Relaxed structures: SrGaSnH

Biaxial strain was applied to SrGaSnH in the (0001) plane. Positive strain is tensile. The atoms and the rest of the lattice relaxed, so that the only stress is the imposed one.

SrGaSnH (P3m1), relaxed in PBE+D3(BJ) (CP2K):
{"group": "P3m1", "cell": {"a": 4.459, "c": 5.054}, "sites": [["Ga", "1a", 0, 0, 0.6006], ["H", "1a", 0, 0, 0.9449], ["Sn", "1c", "2/3", "1/3", 0.4467], ["Sr", "1b", "1/3", "2/3", 0.9972]]}

SrGaSnH (P3m1), -0.8% biaxial strain in the (0001) plane, relaxed in PBEsol (Quantum ESPRESSO):
{"group": "P3m1", "cell": {"a": 4.387, "c": 5.047}, "sites": [["Ga", "1a", 0, 0, 0.5987], ["H", "1a", 0, 0, 0.9422], ["Sn", "1c", "2/3", "1/3", 0.45], ["Sr", "1b", "1/3", "2/3", 0.9984]]}

SrGaSnH (P3m1), -0.8% biaxial strain in the (0001) plane, relaxed in PBE (GPAW):
{"group": "P3m1", "cell": {"a": 4.45, "c": 5.226}, "sites": [["Ga", "1a", 0, 0, 0.5977], ["H", "1a", 0, 0, 0.9402], ["Sn", "1c", "2/3", "1/3", 0.4525], ["Sr", "1b", "1/3", "2/3", 0.9989]]}

SrGaSnH (P3m1), -0.8% biaxial strain in the (0001) plane, relaxed in PBE+D3(BJ) (CP2K):
{"group": "P3m1", "cell": {"a": 4.424, "c": 5.086}, "sites": [["Ga", "1a", 0, 0, 0.6015], ["H", "1a", 0, 0, 0.9437], ["Sn", "1c", "2/3", "1/3", 0.4472], ["Sr", "1b", "1/3", "2/3", 0.9969]]}

SrGaSnH (P3m1), +0.8% biaxial strain in the (0001) plane, relaxed in PBEsol (Quantum ESPRESSO):
{"group": "P3m1", "cell": {"a": 4.458, "c": 4.989}, "sites": [["Ga", "1a", 0, 0, 0.5969], ["H", "1a", 0, 0, 0.944], ["Sn", "1c", "2/3", "1/3", 0.4496], ["Sr", "1b", "1/3", "2/3", 0.9988]]}

SrGaSnH (P3m1), +0.8% biaxial strain in the (0001) plane, relaxed in PBE (GPAW):
{"group": "P3m1", "cell": {"a": 4.522, "c": 5.169}, "sites": [["Ga", "1a", 0, 0, 0.5964], ["H", "1a", 0, 0, 0.9418], ["Sn", "1c", "2/3", "1/3", 0.452], ["Sr", "1b", "1/3", "2/3", 0.9992]]}

SrGaSnH (P3m1), +0.8% biaxial strain in the (0001) plane, relaxed in PBE+D3(BJ) (CP2K):
{"group": "P3m1", "cell": {"a": 4.495, "c": 5.021}, "sites": [["Ga", "1a", 0, 0, 0.5987], ["H", "1a", 0, 0, 0.9455], ["Sn", "1c", "2/3", "1/3", 0.447], ["Sr", "1b", "1/3", "2/3", 0.9981]]}

SrGaSnH (P3m1), +1.6% biaxial strain in the (0001) plane, relaxed in PBEsol (Quantum ESPRESSO):
{"group": "P3m1", "cell": {"a": 4.493, "c": 4.96}, "sites": [["Ga", "1a", 0, 0, 0.5961], ["H", "1a", 0, 0, 0.945], ["Sn", "1c", "2/3", "1/3", 0.4492], ["Sr", "1b", "1/3", "2/3", 0.999]]}

SrGaSnH (P3m1), +1.6% biaxial strain in the (0001) plane, relaxed in PBE (GPAW):
{"group": "P3m1", "cell": {"a": 4.558, "c": 5.141}, "sites": [["Ga", "1a", 0, 0, 0.5958], ["H", "1a", 0, 0, 0.9427], ["Sn", "1c", "2/3", "1/3", 0.4515], ["Sr", "1b", "1/3", "2/3", 0.9993]]}

SrGaSnH (P3m1), +1.6% biaxial strain in the (0001) plane, relaxed in r2SCAN (VASP):
{"group": "P3m1", "cell": {"a": 4.52, "c": 5.111}, "sites": [["Ga", "1a", 0, 0, 0.5978], ["H", "1a", 0, 0, 0.9333], ["Sn", "1c", "2/3", "1/3", 0.4551], ["Sr", "1b", "1/3", "2/3", 0.0031]]}

SrGaSnH (P3m1), +1.6% biaxial strain in the (0001) plane, relaxed in PBE+D3(BJ) (CP2K):
{"group": "P3m1", "cell": {"a": 4.531, "c": 4.992}, "sites": [["Ga", "1a", 0, 0, 0.5976], ["H", "1a", 0, 0, 0.9464], ["Sn", "1c", "2/3", "1/3", 0.4468], ["Sr", "1b", "1/3", "2/3", 0.9985]]}

SrGaSnH (P3m1), +1.6% biaxial strain in the (0001) plane, other dimensions held, relaxed in PBEsol (Quantum ESPRESSO):
{"group": "P3m1", "cell": {"a": 4.493, "c": 5.017}, "sites": [["Ga", "1a", 0, 0, 0.5971], ["H", "1a", 0, 0, 0.9426], ["Sn", "1c", "2/3", "1/3", 0.4505], ["Sr", "1b", "1/3", "2/3", 0.9991]]}

SrGaSnH (P3m1), +1.6% biaxial strain in the (0001) plane, other dimensions held, relaxed in PBE (GPAW):
{"group": "P3m1", "cell": {"a": 4.558, "c": 5.198}, "sites": [["Ga", "1a", 0, 0, 0.5966], ["H", "1a", 0, 0, 0.9405], ["Sn", "1c", "2/3", "1/3", 0.4528], ["Sr", "1b", "1/3", "2/3", 0.9993]]}

SrGaSnH (P3m1), +1.6% biaxial strain in the (0001) plane, other dimensions held, relaxed in PBE+D3(BJ) (CP2K):
{"group": "P3m1", "cell": {"a": 4.531, "c": 5.055}, "sites": [["Ga", "1a", 0, 0, 0.5991], ["H", "1a", 0, 0, 0.9441], ["Sn", "1c", "2/3", "1/3", 0.4478], ["Sr", "1b", "1/3", "2/3", 0.9983]]}
